Relaxed structures: Cd2Zn2SeTe3

In Cd2Zn2SeTe3, one Te atom in 12 (site 1 of 2) was replaced by S, Sb or I. All runs used one cell of 32 atoms, in which the atoms and the lattice relaxed.

Cd2Zn2SeTe3 (C2), relaxed in r2SCAN:
{"group": "C2", "cell": {"a": 13.771, "b": 6.254, "c": 6.247, "beta": 116.51}, "sites": [["Cd", "4c", 0.121, 0.001, 0.8611], ["Se", "2b", 0, 0.2635, 0.5], ["Te", "2a", 0, 0.7124, 0], ["Te", "4c", 0.2499, 0.7375, 0.7249], ["Zn", "4c", 0.1199, 0.4779, 0.3827]]}

S substituting for Te (site 1 of 2) in Cd2Zn2SeTe3 (C2), 1 in 12, relaxed in r2SCAN:
32
Lattice="-2.7794 6.2192 5.5508 -2.7794 -6.2192 5.5508 13.671 0 -0.0307" pbc="T T T"
Cd 11.654 0.025 0.778
Te 9.453 -1.577 1.472
Te 2.706 1.476 1.501
Zn 7.346 -0.027 1.9
Se 5.474 -1.464 2.756
Se -1.317 1.644 2.823
Zn 10.249 -3.213 3.389
Zn 3.497 -0.159 3.405
Zn 10.338 2.959 3.389
Te 8.218 1.477 3.907
Te 1.443 -1.681 4.051
Cd 6.107 3.116 4.749
Cd 5.94 -3.229 4.781
Cd -0.678 -0.012 4.848
S 4.056 -4.913 5.535
Te 4.056 1.319 5.535
Te -2.779 -1.777 5.551
Te -2.779 4.43 5.551
Cd 8.79 -0.012 6.223
Cd 2.172 -3.229 6.29
Cd 2.006 3.116 6.322
Te 6.669 -1.681 7.02
Te -0.106 1.477 7.164
Zn -2.137 -3.213 7.682
Zn 4.615 -0.159 7.666
Zn -2.226 2.959 7.681
Se 9.43 1.644 8.248
Se 2.638 -1.464 8.315
Zn 0.766 -0.027 9.171
Te -1.341 -1.577 9.599
Te 5.407 1.476 9.57
Cd -3.542 0.025 10.293

S substituting for Te (site 1 of 2) in Cd2Zn2SeTe3 (C2), 1 in 12, relaxed in PBEsol:
32
Lattice="-2.7557 6.1618 5.4999 -2.7557 -6.1618 5.4999 13.567 0 -0.0239" pbc="T T T"
Cd 11.567 0.024 0.774
Te 9.383 -1.558 1.463
Te 2.687 1.463 1.486
Zn 7.289 -0.023 1.886
Se 5.437 -1.458 2.735
Se -1.303 1.621 2.799
Zn 10.171 -3.183 3.363
Zn 3.473 -0.159 3.375
Zn 10.265 2.93 3.364
Te 8.157 1.465 3.878
Te 1.432 -1.664 4.015
Cd 5.9 -3.2 4.746
Cd 6.064 3.086 4.713
Cd -0.67 -0.015 4.808
S 4.028 -4.856 5.488
Te -2.756 -1.758 5.5
Te 4.028 1.311 5.488
Te -2.756 4.393 5.5
Cd 2.156 -3.2 6.229
Cd 8.726 -0.015 6.168
Cd 1.991 3.086 6.263
Te 6.623 -1.664 6.961
Te -0.102 1.465 7.098
Zn -2.116 -3.183 7.613
Zn 4.582 -0.159 7.6
Zn -2.209 2.93 7.612
Se 2.618 -1.458 8.24
Se 9.358 1.621 8.177
Zn 0.767 -0.023 9.09
Te -1.327 -1.558 9.513
Te 5.369 1.463 9.49
Cd -3.511 0.024 10.201

Sb substituting for Te (site 1 of 2) in Cd2Zn2SeTe3 (C2), 1 in 12, relaxed in r2SCAN:
32
Lattice="-2.7707 6.2249 5.5689 -2.7707 -6.2249 5.5689 13.8307 0 0.0709" pbc="T T T"
Cd 11.752 -0.005 0.815
Te 9.613 -1.653 1.599
Te 2.703 1.492 1.554
Zn 7.526 -0.097 2.142
Se 5.542 -1.468 2.825
Se 12.42 1.638 2.832
Zn 10.48 -3.263 3.506
Zn 3.556 -0.14 3.459
Zn 10.447 2.982 3.502
Te 1.446 -1.625 4.055
Te 8.367 1.473 4.113
Cd -0.725 0.015 4.779
Cd 6.2 3.13 4.829
Cd 6.136 -3.139 4.861
Sb 4.145 -4.928 5.604
Te -2.771 -1.79 5.569
Te 4.145 1.324 5.604
Te -2.771 4.437 5.569
Cd 2.154 -3.139 6.348
Cd 9.014 0.015 6.43
Cd 2.09 3.13 6.38
Te -0.078 1.473 7.095
Te 6.843 -1.625 7.153
Zn -2.191 -3.263 7.702
Zn 4.733 -0.14 7.75
Zn -2.157 2.982 7.707
Se 2.748 -1.468 8.384
Se -4.131 1.638 8.376
Zn 0.763 -0.097 9.067
Te -1.323 -1.653 9.61
Te 5.586 1.492 9.655
Cd -3.462 -0.005 10.394

Sb substituting for Te (site 1 of 2) in Cd2Zn2SeTe3 (C2), 1 in 12, relaxed in PBEsol:
32
Lattice="-2.7484 6.1631 5.5147 -2.7484 -6.1631 5.5147 13.7339 0 0.0774" pbc="T T T"
Cd 11.667 -0.007 0.806
Te 2.683 1.483 1.541
Te 9.546 -1.634 1.588
Zn 7.474 -0.098 2.13
Se 5.507 -1.461 2.802
Se 12.327 1.613 2.81
Zn 3.535 -0.138 3.427
Zn 10.416 -3.233 3.476
Zn 10.373 2.955 3.472
Te 1.437 -1.604 4.023
Te 8.307 1.461 4.081
Cd -0.718 0.015 4.734
Cd 6.101 -3.111 4.822
Cd 6.157 3.099 4.79
Te -2.748 -1.768 5.515
Te -2.748 4.398 5.515
Sb 4.119 -4.874 5.553
Te 4.119 1.315 5.553
Cd 2.136 -3.111 6.285
Cd 2.08 3.099 6.317
Cd 8.955 0.015 6.372
Te -0.07 1.461 7.025
Te 6.8 -1.604 7.084
Zn -2.179 -3.233 7.631
Zn -2.136 2.955 7.634
Zn 4.702 -0.138 7.68
Se 2.73 -1.461 8.305
Se -4.09 1.613 8.297
Zn 0.763 -0.098 8.976
Te -1.309 -1.634 9.519
Te 5.554 1.483 9.565
Cd -3.43 -0.007 10.3

I substituting for Te (site 1 of 2) in Cd2Zn2SeTe3 (C2), 1 in 12, relaxed in r2SCAN:
32
Lattice="-2.8016 6.3104 5.64 -2.8016 -6.3104 5.64 13.8016 0 -0.02" pbc="T T T"
Cd 11.774 0.01 0.787
Te 9.6 -1.663 1.537
Te 2.68 1.485 1.534
Zn 7.534 -0.253 2.325
Se 5.464 -1.48 2.773
Se -1.391 1.667 2.818
Zn 10.419 -3.295 3.482
Zn 3.502 -0.115 3.484
Zn 10.442 3.008 3.47
Te 1.422 -1.66 4.065
Te 8.326 1.507 4.097
Cd 6.295 -3.013 4.787
Cd -0.758 0 4.83
Cd 6.146 3.141 4.868
I 4.099 -4.985 5.63
Te -2.802 -1.815 5.64
Te 4.099 1.33 5.63
Te -2.802 4.486 5.64
Cd 8.956 0 6.43
Cd 2.053 3.141 6.392
Cd 1.904 -3.013 6.473
Te 6.776 -1.66 7.195
Te -0.128 1.507 7.163
Zn -2.221 -3.295 7.778
Zn 4.697 -0.115 7.776
Zn -2.243 3.008 7.79
Se 9.59 1.667 8.442
Se 2.734 -1.48 8.488
Zn 0.665 -0.253 8.935
Te -1.401 -1.663 9.723
Te 5.518 1.485 9.727
Cd -3.576 0.01 10.473

I substituting for Te (site 1 of 2) in Cd2Zn2SeTe3 (C2), 1 in 12, relaxed in PBEsol:
32
Lattice="-2.7775 6.2487 5.5848 -2.7775 -6.2487 5.5848 13.6857 0 -0.0185" pbc="T T T"
Cd 11.672 0.009 0.776
Te 9.521 -1.643 1.521
Te 2.661 1.474 1.516
Zn 7.46 -0.238 2.282
Se 5.411 -1.475 2.742
Se -1.377 1.641 2.792
Zn 10.33 -3.262 3.448
Zn 10.356 2.979 3.436
Zn 3.471 -0.114 3.45
Te 1.41 -1.643 4.03
Te 8.258 1.494 4.056
Cd 6.228 -2.991 4.742
Cd -0.746 -0.002 4.791
Cd 6.103 3.107 4.827
I 4.065 -4.934 5.576
Te -2.778 -1.792 5.585
Te 4.065 1.324 5.576
Te -2.778 4.448 5.585
Cd 2.028 3.107 6.324
Cd 1.903 -2.991 6.409
Cd 8.877 -0.002 6.36
Te 6.721 -1.643 7.121
Te -0.128 1.494 7.095
Zn -2.2 -3.262 7.703
Zn 4.659 -0.114 7.701
Zn -2.226 2.979 7.715
Se 2.719 -1.475 8.41
Se 9.508 1.641 8.359
Zn 0.671 -0.238 8.869
Te -1.391 -1.643 9.63
Te 5.47 1.474 9.635
Cd -3.542 0.009 10.375
